Relaxed structures: ScTa5

The crystal structure of ScTa5 at 1 GPa was changed from Cm to Cmmm or P-62m. The composition was held, and the atoms and the lattice relaxed at 1 GPa within each structure's symmetry.

ScTa5 (Cm), at 1 GPa, relaxed in r2SCAN (our DFT code):
{"group": "Cm", "cell": {"a": 11.316, "b": 2.752, "c": 7.413, "beta": 102.42}, "sites": [["Sc", "2a", 0.492, 0.5, 0.9835], ["Ta", "2a", 0.0666, 0, 0.6343], ["Ta", "2a", 0.1569, 0.5, 0.3146], ["Ta", "2a", 0.2364, 0.5, 0.9698], ["Ta", "2a", 0.3217, 0, 0.6439], ["Ta", "2a", 0.4011, 0, 0.3052]]}

ScTa5 (Cm), at 1 GPa, relaxed in optPBE-vdW (VASP):
{"group": "Cm", "cell": {"a": 11.335, "b": 2.777, "c": 7.435, "beta": 102.54}, "sites": [["Sc", "2a", 0.4927, 0.5, 0.9848], ["Ta", "2a", 0.0662, 0, 0.6339], ["Ta", "2a", 0.1569, 0.5, 0.3145], ["Ta", "2a", 0.2361, 0.5, 0.969], ["Ta", "2a", 0.3223, 0, 0.6453], ["Ta", "2a", 0.4006, 0, 0.3037]]}

ScTa5 (Cm), at 1 GPa, relaxed in r2SCAN+SOC (our DFT code):
{"group": "Cm", "cell": {"a": 11.308, "b": 2.757, "c": 7.401, "beta": 102.45}, "sites": [["Sc", "2a", 0.492, 0.5, 0.9835], ["Ta", "2a", 0.0666, 0, 0.634], ["Ta", "2a", 0.1571, 0.5, 0.3153], ["Ta", "2a", 0.2362, 0.5, 0.9694], ["Ta", "2a", 0.3218, 0, 0.644], ["Ta", "2a", 0.401, 0, 0.3051]]}

ScTa5 (Cm), at 1 GPa, relaxed in optB88-vdW (CP2K):
{"group": "Cm", "cell": {"a": 11.304, "b": 2.763, "c": 7.411, "beta": 102.64}, "sites": [["Sc", "2a", 0.4924, 0.5, 0.9843], ["Ta", "2a", 0.0662, 0, 0.6343], ["Ta", "2a", 0.1569, 0.5, 0.3144], ["Ta", "2a", 0.2363, 0.5, 0.9693], ["Ta", "2a", 0.3221, 0, 0.645], ["Ta", "2a", 0.4008, 0, 0.304]]}

ScTa5 (Cmmm), at 1 GPa, relaxed in r2SCAN (our DFT code):
{"group": "Cmmm", "cell": {"a": 4.759, "b": 14.099, "c": 3.327}, "sites": [["Sc", "2a", 0, 0, 0], ["Ta", "2c", 0, 0.5, 0.5], ["Ta", "4i", 0, 0.3358, 0], ["Ta", "4j", 0, 0.1764, 0.5]]}

ScTa5 (Cmmm), at 1 GPa, relaxed in PBEsol (our DFT code):
{"group": "Cmmm", "cell": {"a": 4.712, "b": 13.988, "c": 3.299}, "sites": [["Sc", "2a", 0, 0, 0], ["Ta", "2c", 0, 0.5, 0.5], ["Ta", "4i", 0, 0.3356, 0], ["Ta", "4j", 0, 0.1757, 0.5]]}

ScTa5 (Cmmm), at 1 GPa, relaxed in optPBE-vdW (VASP):
{"group": "Cmmm", "cell": {"a": 4.772, "b": 14.172, "c": 3.345}, "sites": [["Sc", "2a", 0, 0, 0], ["Ta", "2c", 0, 0.5, 0.5], ["Ta", "4i", 0, 0.3359, 0], ["Ta", "4j", 0, 0.176, 0.5]]}

ScTa5 (Cmmm), at 1 GPa, relaxed in r2SCAN+SOC (our DFT code):
{"group": "Cmmm", "cell": {"a": 4.758, "b": 14.092, "c": 3.326}, "sites": [["Sc", "2a", 0, 0, 0], ["Ta", "2c", 0, 0.5, 0.5], ["Ta", "4i", 0, 0.3355, 0], ["Ta", "4j", 0, 0.1761, 0.5]]}

ScTa5 (Cmmm), at 1 GPa, relaxed in optB88-vdW (CP2K):
{"group": "Cmmm", "cell": {"a": 4.753, "b": 14.108, "c": 3.333}, "sites": [["Sc", "2a", 0, 0, 0], ["Ta", "2c", 0, 0.5, 0.5], ["Ta", "4i", 0, 0.3358, 0], ["Ta", "4j", 0, 0.176, 0.5]]}

ScTa5 (P-62m), at 1 GPa, relaxed in r2SCAN (our DFT code):
{"group": "P-62m", "cell": {"a": 5.175, "c": 4.925}, "sites": [["Sc", "1a", 0, 0, 0], ["Ta", "2c", "1/3", "2/3", 0], ["Ta", "3g", 0, 0.6407, 0.5]]}

ScTa5 (P-62m), at 1 GPa, relaxed in PBEsol (our DFT code):
{"group": "P-62m", "cell": {"a": 5.098, "c": 4.929}, "sites": [["Sc", "1a", 0, 0, 0], ["Ta", "2c", "1/3", "2/3", 0], ["Ta", "3g", 0, 0.648, 0.5]]}

ScTa5 (P-62m), at 1 GPa, relaxed in optPBE-vdW (VASP):
{"group": "P-62m", "cell": {"a": 5.166, "c": 4.988}, "sites": [["Sc", "1a", 0, 0, 0], ["Ta", "2c", "1/3", "2/3", 0], ["Ta", "3g", 0, 0.6468, 0.5]]}

ScTa5 (P-62m), at 1 GPa, relaxed in r2SCAN+SOC (our DFT code):
{"group": "P-62m", "cell": {"a": 5.183, "c": 4.906}, "sites": [["Sc", "1a", 0, 0, 0], ["Ta", "2c", "1/3", "2/3", 0], ["Ta", "3g", 0, 0.6406, 0.5]]}

ScTa5 (P-62m), at 1 GPa, relaxed in optB88-vdW (CP2K):
{"group": "P-62m", "cell": {"a": 5.131, "c": 4.992}, "sites": [["Sc", "1a", 0, 0, 0], ["Ta", "2c", "1/3", "2/3", 0], ["Ta", "3g", 0, 0.6479, 0.5]]}
